Relaxed structures: W3MoS6Te2

One point defect at a time was put into W3MoS6Te2: Te vacancy; Mo-on-Te antisite; Mo-on-W antisite (next to 6 Te). The perfect cell has 36 atoms. Its lattice was held, and the atoms relaxed.

W3MoS6Te2 (P-6m2), relaxed in rev-vdW-DF2 (VASP):
{"group": "P-6m2", "cell": {"a": 3.254, "c": 25.678}, "sites": [["Mo", "1b", 0, 0, 0.5], ["S", "2g", 0, 0, 0.2014], ["S", "2g", 0, 0, 0.3222], ["S", "2i", "2/3", "1/3", 0.4401], ["Te", "2i", "2/3", "1/3", 0.0757], ["W", "1a", 0, 0, 0], ["W", "2i", "2/3", "1/3", 0.2618]]}

A neutral Te vacancy in W3MoS6Te2 (P-6m2), 36-atom cell, relaxed in rev-vdW-DF2 (VASP):
{"group": "P31m", "cell": {"a": 5.636, "c": 25.678}, "sites": [["Mo", "3c", 0, 0.6667, 0.5003], ["S", "1a", 0, 0, 0.4403], ["S", "1a", 0, 0, 0.5603], ["S", "2b", "1/3", "2/3", 0.4403], ["S", "2b", "1/3", "2/3", 0.5603], ["S", "3c", 0, 0.6658, 0.2017], ["S", "3c", 0, 0.6665, 0.6781], ["S", "3c", 0, 0.6669, 0.3225], ["S", "3c", 0, 0.6672, 0.7989], ["Te", "1a", 0, 0, 0.0821], ["Te", "2b", "1/3", "2/3", 0.0701], ["Te", "2b", "1/3", "2/3", 0.9246], ["W", "1a", 0, 0, 0.262], ["W", "1a", 0, 0, 0.7384], ["W", "2b", "1/3", "2/3", 0.2622], ["W", "2b", "1/3", "2/3", 0.7385], ["W", "3c", 0, 0.7008, 0.9987]]}

A neutral Mo-on-Te antisite in W3MoS6Te2 (P-6m2), 36-atom cell, spin-polarized, relaxed in rev-vdW-DF2 (VASP):
{"group": "P31m", "cell": {"a": 5.636, "c": 25.678}, "sites": [["Mo", "1a", 0, 0, 0.9246], ["Mo", "3c", 0, 0.6667, 0.5005], ["S", "1a", 0, 0, 0.4406], ["S", "1a", 0, 0, 0.5604], ["S", "2b", "1/3", "2/3", 0.4406], ["S", "2b", "1/3", "2/3", 0.5604], ["S", "3c", 0, 0.6658, 0.6783], ["S", "3c", 0, 0.6663, 0.2018], ["S", "3c", 0, 0.6668, 0.3225], ["S", "3c", 0, 0.6691, 0.7988], ["Te", "1a", 0, 0, 0.0794], ["Te", "2b", "1/3", "2/3", 0.0743], ["Te", "2b", "1/3", "2/3", 0.9205], ["W", "1a", 0, 0, 0.2621], ["W", "1a", 0, 0, 0.7381], ["W", "2b", "1/3", "2/3", 0.2622], ["W", "2b", "1/3", "2/3", 0.7388], ["W", "3c", 0, 0.6926, 0.9984]]}

A neutral Mo-on-W antisite (next to 6 Te) in W3MoS6Te2 (P-6m2), 36-atom cell, relaxed in rev-vdW-DF2 (VASP):
{"group": "P-62m", "cell": {"a": 5.636, "c": 25.678}, "sites": [["Mo", "1a", 0, 0, 0], ["Mo", "1b", 0, 0, 0.5], ["Mo", "2d", "1/3", "2/3", 0.5], ["S", "2e", 0, 0, 0.2013], ["S", "2e", 0, 0, 0.322], ["S", "4h", "1/3", "2/3", 0.2013], ["S", "4h", "1/3", "2/3", 0.322], ["S", "6i", 0, 0.3333, 0.4401], ["Te", "6i", 0, 0.3318, 0.0756], ["W", "2c", "1/3", "2/3", 0], ["W", "6i", 0, 0.3334, 0.2617]]}
